Relaxed structures: HfNiGe

One point defect at a time was put into strained HfNiGe: Hf vacancy; Ni-on-Hf antisite; Ge-on-Hf antisite. The perfect cell has 24 atoms. Its lattice was held, and the atoms relaxed.

HfNiGe (I-4m2), under +2% of biaxial strain in the (001) plane (on the ordered crystal's own axes), relaxed in PBEsol (VASP):
{"group": "I-4m2", "cell": {"a": 4.171, "c": 5.703}, "sites": [["Ge", "2a", 0, 0, 0], ["Hf", "2b", 0, 0, 0.5], ["Ni", "2d", 0, 0.5, 0.75]]}

A neutral Hf vacancy in HfNiGe (I-4m2), under +2% of biaxial strain in the (001) plane (on the ordered crystal's own axes), 24-atom cell, spin-polarized, relaxed in PBEsol (VASP):
{"group": "I-4m2", "cell": {"a": 8.342, "c": 11.407}, "sites": [["Ge", "2a", 0, 0, 0], ["Ge", "2b", 0, 0, 0.5], ["Ge", "4f", 0, 0.5, 0.0033], ["Ge", "8h", 0.2488, 0.2512, 0.75], ["Hf", "2d", 0, 0.5, 0.75], ["Hf", "4e", 0, 0, 0.252], ["Hf", "8g", 0.249, 0.249, 0.5], ["Ni", "8i", 0, 0.2504, 0.6244], ["Ni", "8i", 0, 0.2562, 0.1296]]}

A neutral Ni-on-Hf antisite in HfNiGe (I-4m2), under +2% of biaxial strain in the (001) plane (on the ordered crystal's own axes), 24-atom cell, spin-polarized, relaxed in PBEsol (VASP):
{"group": "I-4m2", "cell": {"a": 8.342, "c": 11.407}, "sites": [["Ge", "2a", 0, 0, 0], ["Ge", "2b", 0, 0, 0.5], ["Ge", "4f", 0, 0.5, 0.0064], ["Ge", "8h", 0.249, 0.251, 0.25], ["Hf", "2d", 0, 0.5, 0.75], ["Hf", "4e", 0, 0, 0.2514], ["Hf", "8g", 0.2499, 0.7501, 0], ["Ni", "2c", 0, 0.5, 0.25], ["Ni", "8i", 0, 0.2507, 0.624], ["Ni", "8i", 0, 0.2545, 0.1296]]}

A neutral Ge-on-Hf antisite in HfNiGe (I-4m2), under +2% of biaxial strain in the (001) plane (on the ordered crystal's own axes), 24-atom cell, relaxed in PBEsol (VASP):
{"group": "I-4m2", "cell": {"a": 8.342, "c": 11.407}, "sites": [["Ge", "2a", 0, 0, 0], ["Ge", "2b", 0, 0, 0.5], ["Ge", "2c", 0, 0.5, 0.25], ["Ge", "4f", 0, 0.5, 0.0003], ["Ge", "8h", 0.2476, 0.2524, 0.75], ["Hf", "2d", 0, 0.5, 0.75], ["Hf", "4e", 0, 0, 0.2506], ["Hf", "8g", 0.249, 0.249, 0], ["Ni", "8i", 0, 0.2498, 0.6235], ["Ni", "8i", 0, 0.2574, 0.1299]]}
